Relaxed structures: Mg6PtAg2

Films of Mg6PtAg2 with (10-10) faces were cut to different thicknesses. Each has the bulk's composition, and bare surfaces. Indices refer to the conventional cell of the ordered crystal (P-3m1). The in-plane lattice was held at the bulk's, and all atoms relaxed.

The (10-10) surface of Mg6PtAg2 (P-3m1), 4.1 Å film, relaxed in r2SCAN:
9
Lattice="4.7023 0 0 0 8.7416 0 0 0 15.7034" pbc="T T F"
Mg 0 4.014 6.432
Mg 0 0.777 6.561
Ag 0 6.77 6.749
Mg 2.351 6.076 7.787
Pt 2.351 0 7.852
Mg 2.351 2.665 7.916
Ag 0 1.972 8.954
Mg 0 7.965 9.142
Mg 0 4.727 9.271

The (10-10) surface of Mg6PtAg2 (P-3m1), 4.1 Å film, relaxed in PBEsol:
9
Lattice="4.6825 0 0 0 8.7099 0 0 0 15.7034" pbc="T T F"
Mg 0 4.018 6.428
Mg 0 0.76 6.537
Ag 0 6.758 6.79
Mg 2.341 6.044 7.787
Pt 2.341 0 7.852
Mg 2.341 2.666 7.917
Ag 0 1.952 8.913
Mg 0 7.95 9.167
Mg 0 4.692 9.275

The (10-10) surface of Mg6PtAg2 (P-3m1), 8.1 Å film, relaxed in r2SCAN (doubtful: the cells may differ in a second way, such as a distortion that only some of them made, so their differences needn't come from the stated change):
18
Lattice="4.7023 0 0 0 8.7416 0 0 0 19.7585" pbc="T T F"
Mg 0 4.037 6.319
Mg 0 0.852 6.838
Ag 0 6.865 6.887
Mg 2.351 5.82 7.41
Mg 2.351 2.532 7.735
Pt 2.351 8.548 7.891
Mg 0 4.951 9.183
Mg 0 8.02 9.365
Ag 0 2.21 9.523
Ag 2.351 6.532 10.235
Mg 2.351 0.722 10.394
Mg 2.351 3.79 10.575
Pt 0 0.194 11.868
Mg 0 6.209 12.023
Mg 0 2.922 12.349
Ag 2.351 1.877 12.872
Mg 2.351 7.89 12.921
Mg 2.351 4.705 13.44

The (10-10) surface of Mg6PtAg2 (P-3m1), 8.1 Å film, relaxed in PBEsol (doubtful: the cells may differ in a second way, such as a distortion that only some of them made, so their differences needn't come from the stated change):
18
Lattice="4.6825 0 0 0 8.7099 0 0 0 19.7585" pbc="T T F"
Mg 0 4.005 6.312
Mg 0 0.83 6.838
Ag 0 6.831 6.92
Mg 2.341 5.76 7.371
Mg 2.341 2.49 7.757
Pt 2.341 8.47 7.888
Mg 0 4.938 9.177
Mg 0 8 9.376
Ag 0 2.206 9.558
Ag 2.341 6.504 10.2
Mg 2.341 0.71 10.383
Mg 2.341 3.772 10.582
Pt 0 0.24 11.87
Mg 0 6.22 12.002
Mg 0 2.95 12.387
Ag 2.341 1.879 12.838
Mg 2.341 7.88 12.92
Mg 2.341 4.705 13.447

The (10-10) surface of Mg6PtAg2 (P-3m1), 12.2 Å film, relaxed in r2SCAN:
27
Lattice="4.7023 0 0 0 8.7416 0 0 0 23.8137" pbc="T T F"
Mg 0 4.206 6.114
Mg 0 0.974 6.759
Ag 0 6.997 6.756
Mg 2.351 6.055 7.44
Mg 2.351 2.711 7.639
Pt 2.351 0.028 7.971
Mg 0 4.933 9.006
Ag 0 2.179 9.34
Mg 0 8.06 9.293
Ag 2.351 6.631 10.283
Mg 2.351 3.875 10.495
Mg 2.351 0.789 10.604
Mg 0 6.075 11.777
Pt 0 0 11.907
Mg 0 2.666 12.037
Mg 2.351 7.953 13.21
Mg 2.351 4.867 13.319
Ag 2.351 2.11 13.531
Mg 0 0.682 14.521
Ag 0 6.562 14.473
Mg 0 3.808 14.808
Pt 2.351 8.714 15.842
Mg 2.351 6.031 16.175
Mg 2.351 2.686 16.373
Ag 0 1.745 17.057
Mg 0 7.768 17.054
Mg 0 4.536 17.7

The (10-10) surface of Mg6PtAg2 (P-3m1), 12.2 Å film, relaxed in PBEsol:
27
Lattice="4.6825 0 0 0 8.7099 0 0 0 23.8137" pbc="T T F"
Mg 0 4.208 6.091
Mg 0 0.985 6.764
Ag 0 6.993 6.783
Mg 2.341 6.022 7.418
Mg 2.341 2.699 7.659
Pt 2.341 0.013 7.973
Mg 0 4.921 8.992
Mg 0 8.042 9.301
Ag 0 2.17 9.369
Ag 2.341 6.619 10.254
Mg 2.341 3.867 10.494
Mg 2.341 0.789 10.609
Mg 0 6.05 11.758
Pt 0 0 11.907
Mg 0 2.66 12.056
Mg 2.341 7.921 13.204
Mg 2.341 4.842 13.32
Ag 2.341 2.091 13.56
Ag 0 6.54 14.444
Mg 0 0.668 14.513
Mg 0 3.789 14.822
Pt 2.341 8.697 15.841
Mg 2.341 6.011 16.155
Mg 2.341 2.688 16.396
Ag 0 1.716 17.03
Mg 0 7.724 17.05
Mg 0 4.502 17.723

The (10-10) surface of Mg6PtAg2 (P-3m1), 16.2 Å film, relaxed in r2SCAN (doubtful: the cells may differ in a second way, such as a distortion that only some of them made, so their differences needn't come from the stated change):
36
Lattice="4.7023 0 0 0 8.7416 0 0 0 27.8688" pbc="T T F"
Mg 0 3.7 6.524
Mg 0 0.481 6.833
Ag 0 6.55 7.027
Mg 2.351 5.53 7.55
Mg 2.351 2.137 7.647
Pt 2.351 8.242 8.015
Ag 0 1.957 9.348
Mg 0 4.796 9.304
Mg 0 7.834 9.465
Mg 2.351 3.489 10.338
Ag 2.351 6.28 10.426
Mg 2.351 0.507 10.574
Pt 0 0.055 12.038
Mg 0 2.715 12.02
Mg 0 6.143 12.003
Mg 2.351 4.664 13.066
Ag 2.351 1.872 13.16
Mg 2.351 7.847 13.219
Mg 0 0.895 14.65
Ag 0 6.869 14.708
Mg 0 4.077 14.803
Mg 2.351 6.027 15.848
Pt 2.351 8.687 15.831
Mg 2.351 2.598 15.866
Mg 0 8.235 17.295
Ag 0 2.462 17.443
Mg 0 5.253 17.531
Mg 2.351 0.908 18.404
Ag 2.351 6.785 18.521
Mg 2.351 3.946 18.565
Pt 0 0.5 19.854
Mg 0 6.604 20.222
Mg 0 3.212 20.319
Ag 2.351 2.191 20.842
Mg 2.351 8.26 21.035
Mg 2.351 5.042 21.345

The (10-10) surface of Mg6PtAg2 (P-3m1), 16.2 Å film, relaxed in PBEsol (doubtful: the cells may differ in a second way, such as a distortion that only some of them made, so their differences needn't come from the stated change):
36
Lattice="4.6825 0 0 0 8.7099 0 0 0 27.8688" pbc="T T F"
Mg 0 3.67 6.525
Mg 0 0.464 6.844
Ag 0 6.518 7.058
Mg 2.341 5.472 7.525
Mg 2.341 2.097 7.671
Pt 2.341 8.165 8.027
Mg 0 4.781 9.311
Ag 0 1.944 9.378
Mg 0 7.807 9.48
Mg 2.341 3.461 10.339
Ag 2.341 6.248 10.414
Mg 2.341 0.492 10.582
Pt 0 0.076 12.048
Mg 0 2.723 12.036
Mg 0 6.135 12.002
Mg 2.341 4.642 13.058
Ag 2.341 1.85 13.164
Mg 2.341 7.813 13.216
Mg 0 0.897 14.653
Ag 0 6.859 14.705
Mg 0 4.067 14.811
Mg 2.341 5.987 15.833
Pt 2.341 8.634 15.821
Mg 2.341 2.575 15.866
Mg 0 8.217 17.287
Ag 0 2.462 17.455
Mg 0 5.249 17.53
Mg 2.341 0.903 18.389
Ag 2.341 6.766 18.491
Mg 2.341 3.928 18.558
Pt 0 0.545 19.842
Mg 0 6.613 20.197
Mg 0 3.238 20.344
Ag 2.341 2.192 20.81
Mg 2.341 8.246 21.025
Mg 2.341 5.039 21.344
